Relaxed structures: AgCuCdGeSe4

In AgCuCdGeSe4, a fraction x of the Se atoms was replaced by S. Every composition used one cell of 8 atoms with 4 of these sites, and the atoms and the lattice relaxed.

AgCuCdGeSe4 (I-4), relaxed in SOGGA (VASP):
{"group": "I-4", "cell": {"a": 5.829, "c": 11.225}, "sites": [["Ag", "2a", 0, 0, 0], ["Cd", "2d", 0, 0.5, 0.75], ["Cu", "2b", 0, 0, 0.5], ["Ge", "2c", 0, 0.5, 0.25], ["Se", "8g", 0.2161, 0.254, 0.3799]]}

AgCuCdGeSe4 (I-4), relaxed in AM05+U (VASP):
{"group": "I-4", "cell": {"a": 5.844, "c": 11.398}, "sites": [["Ag", "2a", 0, 0, 0], ["Cd", "2d", 0, 0.5, 0.75], ["Cu", "2b", 0, 0, 0.5], ["Ge", "2c", 0, 0.5, 0.25], ["Se", "8g", 0.2154, 0.2559, 0.3784]]}

AgCuCdGeSe4 (I-4), relaxed in PBE0-1/3 (VASP):
{"group": "I-4", "cell": {"a": 5.858, "c": 11.531}, "sites": [["Ag", "2a", 0, 0, 0], ["Cd", "2d", 0, 0.5, 0.75], ["Cu", "2b", 0, 0, 0.5], ["Ge", "2c", 0, 0.5, 0.25], ["Se", "8g", 0.2128, 0.2584, 0.3742]]}

AgCuCdGeSe4 (I-4), relaxed in vdW-DF2 (SIESTA):
{"group": "I-4", "cell": {"a": 6.186, "c": 12.01}, "sites": [["Ag", "2a", 0, 0, 0], ["Cd", "2d", 0, 0.5, 0.75], ["Cu", "2b", 0, 0, 0.5], ["Ge", "2c", 0, 0.5, 0.25], ["Se", "8g", 0.2169, 0.2522, 0.3776]]}

AgCuCdGeSe3S (P1), relaxed in PBEsol (our DFT code):
8
Lattice="-2.9196 2.9015 5.585 2.8603 -2.9064 5.5571 2.8961 2.8829 -5.5876" pbc="T T T"
Se 1.646 1.423 -1.37
Se 1.364 4.104 1.266
Cd 2.867 -0.009 2.716
Ge -0.061 2.854 2.756
Se 1.238 1.454 4.211
Ag 2.798 -2.788 5.626
Cu 0.074 -0.062 5.631
S 1.416 -1.25 6.956

AgCuCdGeSe3S (P1), relaxed in SOGGA (VASP):
8
Lattice="-2.913 2.8956 5.5545 2.8506 -2.8987 5.5241 2.8884 2.874 -5.5561" pbc="T T T"
Se 1.648 1.42 -1.362
Se 1.346 4.085 1.247
Cd 2.845 -0.022 2.697
Ge -0.065 2.841 2.74
Se 1.241 1.46 4.192
Ag 2.794 -2.765 5.596
Cu 0.081 -0.056 5.599
S 1.408 -1.25 6.921

AgCuCdGeSe3S (P1), relaxed in r2SCAN+rVV10 (our DFT code):
8
Lattice="-2.9337 2.9208 5.6007 2.8651 -2.9134 5.5616 2.9078 2.8874 -5.5969" pbc="T T T"
Se 1.672 1.415 -1.393
Se 1.355 4.103 1.284
Cd 2.869 -0.019 2.719
Ge -0.061 2.868 2.764
Se 1.23 1.47 4.198
Ag 2.797 -2.781 5.637
Cu 0.072 -0.053 5.637
S 1.414 -1.229 6.994

AgCuCdGeSe3S (P1), relaxed in HSE06 (our DFT code):
8
Lattice="-2.9416 2.9198 5.7112 2.8838 -2.9273 5.6848 2.9165 2.9022 -5.7151" pbc="T T T"
Se 1.67 1.408 -1.449
Se 1.357 4.124 1.352
Cd 2.898 0 2.789
Ge -0.058 2.879 2.816
Se 1.22 1.478 4.254
Ag 2.818 -2.824 5.736
Cu 0.066 -0.069 5.765
S 1.46 -1.242 7.163

AgCuCdGeSe2S2 (C2), relaxed in PBEsol (our DFT code):
{"group": "C2", "cell": {"a": 7.997, "b": 11.015, "c": 5.664, "beta": 134.25}, "sites": [["Ag", "2a", 0, 0.9872, 0], ["Cd", "2b", 0, 0.7597, 0.5], ["Cu", "2a", 0, 0.4893, 0], ["Ge", "2b", 0, 0.2554, 0.5], ["S", "4c", 0.2089, 0.3806, 0.4656], ["Se", "4c", 0.2478, 0.1235, 0.9658]]}

AgCuCdGeSe2S2 (C2), relaxed in SOGGA (VASP):
{"group": "C2", "cell": {"a": 7.968, "b": 10.955, "c": 5.643, "beta": 134.16}, "sites": [["Ag", "2a", 0, 0.9859, 0], ["Cd", "2b", 0, 0.76, 0.5], ["Cu", "2a", 0, 0.4898, 0], ["Ge", "2b", 0, 0.2556, 0.5], ["S", "4c", 0.2083, 0.381, 0.4657], ["Se", "4c", 0.2467, 0.1233, 0.9651]]}

AgCuCdGeSe2S2 (C2), relaxed in AM05+U (VASP):
{"group": "C2", "cell": {"a": 7.997, "b": 11.122, "c": 5.669, "beta": 134.28}, "sites": [["Ag", "2a", 0, 0.9892, 0], ["Cd", "2b", 0, 0.7584, 0.5], ["Cu", "2a", 0, 0.4884, 0], ["Ge", "2b", 0, 0.2559, 0.5], ["S", "4c", 0.2091, 0.3794, 0.469], ["Se", "4c", 0.2459, 0.1247, 0.962]]}

AgCuCdGeSe2S2 (C2), relaxed in r2SCAN+rVV10 (our DFT code):
{"group": "C2", "cell": {"a": 8.022, "b": 11.029, "c": 5.679, "beta": 134.07}, "sites": [["Ag", "2a", 0, 0.9859, 0], ["Cd", "2b", 0, 0.7597, 0.5], ["Cu", "2a", 0, 0.4901, 0], ["Ge", "2b", 0, 0.2554, 0.5], ["S", "4c", 0.2053, 0.379, 0.4626], ["Se", "4c", 0.246, 0.1254, 0.962]]}

AgCuCdGeSe2S2 (C2), relaxed in PBE0-1/3 (VASP):
{"group": "C2", "cell": {"a": 8.02, "b": 11.25, "c": 5.696, "beta": 134.23}, "sites": [["Ag", "2a", 0, 0.9907, 0], ["Cd", "2b", 0, 0.7573, 0.5], ["Cu", "2a", 0, 0.4886, 0], ["Ge", "2b", 0, 0.2558, 0.5], ["S", "4c", 0.207, 0.375, 0.4692], ["Se", "4c", 0.2434, 0.1288, 0.9567]]}

AgCuCdGeSe2S2 (C2), relaxed in vdW-DF2 (SIESTA):
{"group": "C2", "cell": {"a": 8.421, "b": 11.748, "c": 5.971, "beta": 134.06}, "sites": [["Ag", "2a", 0, 0.9895, 0], ["Cd", "2b", 0, 0.7576, 0.5], ["Cu", "2a", 0, 0.4868, 0], ["Ge", "2b", 0, 0.2559, 0.5], ["S", "4c", 0.2106, 0.379, 0.4664], ["Se", "4c", 0.2493, 0.1261, 0.9661]]}

AgCuCdGeSeS3 (P1), relaxed in PBEsol (our DFT code):
8
Lattice="-2.8131 2.8009 5.4164 2.8171 -2.8657 5.4518 2.7916 2.8443 -5.4497" pbc="T T T"
S 1.587 1.41 -1.401
Cu 2.726 2.705 0.043
Ag 0.121 0.067 0.072
S 1.349 3.982 1.294
Cd 2.813 -0.031 2.666
Ge -0.042 2.837 2.67
Se 1.188 1.423 4.146
S 1.437 -1.243 6.751

AgCuCdGeSeS3 (P1), relaxed in SOGGA (VASP):
8
Lattice="-2.8049 2.7935 5.3848 2.8084 -2.8598 5.4205 2.7813 2.8362 -5.4187" pbc="T T T"
S 1.577 1.405 -1.4
Cu 2.719 2.691 0.039
Ag 0.138 0.069 0.079
S 1.34 3.962 1.283
Cd 2.791 -0.026 2.649
Ge -0.047 2.829 2.653
Se 1.18 1.429 4.132
S 1.439 -1.245 6.707

AgCuCdGeSeS3 (P1), relaxed in r2SCAN+rVV10 (our DFT code):
8
Lattice="-2.8293 2.8134 5.4245 2.8247 -2.8887 5.4607 2.8045 2.8638 -5.4631" pbc="T T T"
S 1.606 1.417 -1.436
Cu 2.738 2.715 0.032
Ag 0.143 0.072 0.081
S 1.343 3.975 1.311
Cd 2.808 -0.03 2.668
Ge -0.049 2.847 2.672
Se 1.173 1.442 4.139
S 1.44 -1.246 6.78

AgCuCdGeS4 (I-4), relaxed in SOGGA (VASP):
{"group": "I-4", "cell": {"a": 5.544, "c": 10.666}, "sites": [["Ag", "2a", 0, 0, 0], ["Cd", "2d", 0, 0.5, 0.75], ["Cu", "2b", 0, 0, 0.5], ["Ge", "2c", 0, 0.5, 0.25], ["S", "8g", 0.2104, 0.256, 0.3775]]}

AgCuCdGeS4 (I-4), relaxed in r2SCAN+rVV10 (our DFT code):
{"group": "I-4", "cell": {"a": 5.591, "c": 10.742}, "sites": [["Ag", "2a", 0, 0, 0], ["Cd", "2d", 0, 0.5, 0.75], ["Cu", "2b", 0, 0, 0.5], ["Ge", "2c", 0, 0.5, 0.25], ["S", "8g", 0.2075, 0.2561, 0.3755]]}

AgCuCdGeS4 (I-4), relaxed in HSE06 (our DFT code):
{"group": "I-4", "cell": {"a": 5.607, "c": 10.985}, "sites": [["Ag", "2a", 0, 0, 0], ["Cd", "2d", 0, 0.5, 0.75], ["Cu", "2b", 0, 0, 0.5], ["Ge", "2c", 0, 0.5, 0.25], ["S", "8g", 0.2082, 0.2588, 0.3727]]}

AgCuCdGeS4 (I-4), relaxed in PBE0-1/3 (VASP):
{"group": "I-4", "cell": {"a": 5.589, "c": 10.968}, "sites": [["Ag", "2a", 0, 0, 0], ["Cd", "2d", 0, 0.5, 0.75], ["Cu", "2b", 0, 0, 0.5], ["Ge", "2c", 0, 0.5, 0.25], ["S", "8g", 0.2077, 0.2601, 0.3719]]}

AgCuCdGeS4 (I-4), relaxed in vdW-DF2 (SIESTA):
{"group": "I-4", "cell": {"a": 5.851, "c": 11.442}, "sites": [["Ag", "2a", 0, 0, 0], ["Cd", "2d", 0, 0.5, 0.75], ["Cu", "2b", 0, 0, 0.5], ["Ge", "2c", 0, 0.5, 0.25], ["S", "8g", 0.2107, 0.2542, 0.375]]}
